Zn3STeSe (Cc)

This crystal was derived from Zn3SSe2 (Cc) by replacing 50% of the Se by Te in an ordered pattern.

Structure relaxed by r2SCAN in our DFT code. Also run on that structure: G0W0@r2SCAN (VASP). Relaxed separately: PBEsol (our DFT code).

Computing times, on virtual CPUs of a shared AMD EPYC server
Method | k-points | One run
r2SCAN (our DFT code) | 5×5×4 | 3.3 min on 1 CPU
PBEsol (our DFT code) | 5×5×4 | 1.8 min on 1 CPU
OFR2 (VASP) | 5×5×4 | not given
r2SCAN+D4 (our DFT code) | 5×5×4 | 2.6 min on 1 CPU
N12-SX (VASP) | 3×3×2 | not given
HSE06 (our DFT code) | 3×3×2 | 2.9 min on 1 CPU
G0W0@r2SCAN (VASP) | 2×2×2 | not given
evGW0@r2SCAN (VASP) | 2×2×2 | not given
One run is the wall time to compute the 12-atom cell from scratch, at fixed geometry with those k-points, plus any analysis of its bands, orbitals and charges, which differs between methods.

The G0W0@r2SCAN gap is rough, as its basis and k-mesh aren't fully converged. Spin-orbit coupling is left out of the properties listed below, though the crystal holds Te. The formation energy's elemental references include the S8 molecule.

Band gap (eV): r2SCAN gives 1.84, G0W0@r2SCAN gives 2.56, PBEsol gives 1.27
Formation energy (eV/atom): r2SCAN gives −0.774, PBEsol gives −0.608
Volume per atom (Å³): r2SCAN gives 23.38, PBEsol gives 22.92
Mean static permittivity: r2SCAN gives 9.8

In r2SCAN the gap is direct; the valence edge is mainly Te p and Se p. The self-consistent evGW0@r2SCAN in the program VASP gives a band gap of 2.73 eV.

At 0 K, r2SCAN finds no imaginary vibration at the zone centre. Its r2SCAN energy of mixing from Zn3SSe2 and Zn3STe2 in the Cc structure is +9 meV/atom.

The crystal is monoclinic (Cc). Its primitive cell in POSCAR format:
Zn3STeSe
1.0
3.5039 -6.0675 0.0021
3.5039 6.0675 0.0021
-2.3285 0 6.5978
S Zn Te Se
2 6 2 2
Direct
0.9635 0.8018 0.1338
0.8018 0.9635 0.6338
0.9079 0.0613 0.9932
0.0613 0.9079 0.4932
0.7753 0.2438 0.5075
0.2438 0.7753 0.0075
0.6231 0.4361 0.0264
0.4361 0.6231 0.5264
0.296 0.4681 0.1327
0.4681 0.296 0.6327
0.1258 0.6377 0.6337
0.6377 0.1258 0.1337